Crystal record: MnNiCu2 (I-4m2)

This crystal was derived from FePtCu2 (I-4m2) by replacing Pt by Ni, then replacing Fe by Mn.

Structure relaxed by r2SCAN in our DFT code. Relaxed separately: the hybrid HSE06 (our DFT code) and PBEsol (our DFT code).

Computing times, on virtual CPUs of a shared AMD EPYC server
Method | k-points | One run
r2SCAN (our DFT code) | 14×14×14 | 3.6 min on 1 CPU
PBEsol (our DFT code) | 14×14×14 | 2.1 min on 1 CPU
LAK (VASP) | 14×14×14 | not given
HSE06 (our DFT code) | 11×11×11 | 74 s on 12 CPUs
PBEsol+DMFT (w2dynamics) | 18×18×18 | not given
One run is the wall time to compute the 4-atom cell from scratch, at fixed geometry with those k-points, plus any analysis of its bands, orbitals and charges, which differs between methods. DMFT's k-points and times are for primitive cells, which can have fewer atoms, and one run covers its bands and all the iterations of its loop.

r2SCAN tends to overstate a metal's moments. The formation energy's elemental references include antiferromagnetic fcc Mn. HSE06 tends to make a metal's bands too wide and its moments too large, so a GGA is often nearer to measurement. The density of states is a broadened average over interpolated bands, and can be 20% or more from the value at the Fermi level itself. Bulk MnNiCu2 was computed with parallel spins. At its relaxed geometry under PBEsol, one antiparallel start ends about 35 meV per magnetic atom higher, and no other order was tried.

data_MnNiCu2
_symmetry_space_group_name_H-M 'I-4m2'
_symmetry_Int_Tables_number 119
_cell_length_a 3.634
_cell_length_b 3.634
_cell_length_c 7.143
_cell_angle_alpha 90
_cell_angle_beta 90
_cell_angle_gamma 90
loop_
_atom_site_label
_atom_site_fract_x
_atom_site_fract_y
_atom_site_fract_z
Mn1 0 0 0
Cu1 0 0 0.5
Cu2 0.5 0 0.25
Ni1 0 0.5 0.25

Formation energy (eV/atom): r2SCAN gives −0.088, HSE06 gives −0.076, PBEsol gives 0.030
Spin moment per atom (μB): r2SCAN gives 1.09, HSE06 gives 1.19, PBEsol gives 0.99
Volume per atom (Å³): r2SCAN gives 11.79, HSE06 gives 12.44, PBEsol gives 11.40
Bulk modulus (GPa): PBEsol gives 172
Density of states at E_F (states/eV per atom): r2SCAN gives 0.36, HSE06 gives 0.26, PBEsol gives 0.43
Shear modulus (GPa): PBEsol gives 77

It has no band gap in r2SCAN. It has none in HSE06 either. Dynamical mean-field theory (PBEsol+DMFT in w2dynamics; U = 6 eV and J = 0.76 eV on Mn d; U = 8.5 eV and J = 0.93 eV on Ni d) describes the paramagnet at 600 K. Such results depend on U and J. The paramagnet is a bad metal, in which d electrons of Mn scatter too strongly to form quasiparticles, so it has no mass enhancement. It has unscreened d moments of up to 3.5 μB.

At 0 K, r2SCAN finds no imaginary vibration at the zone centre.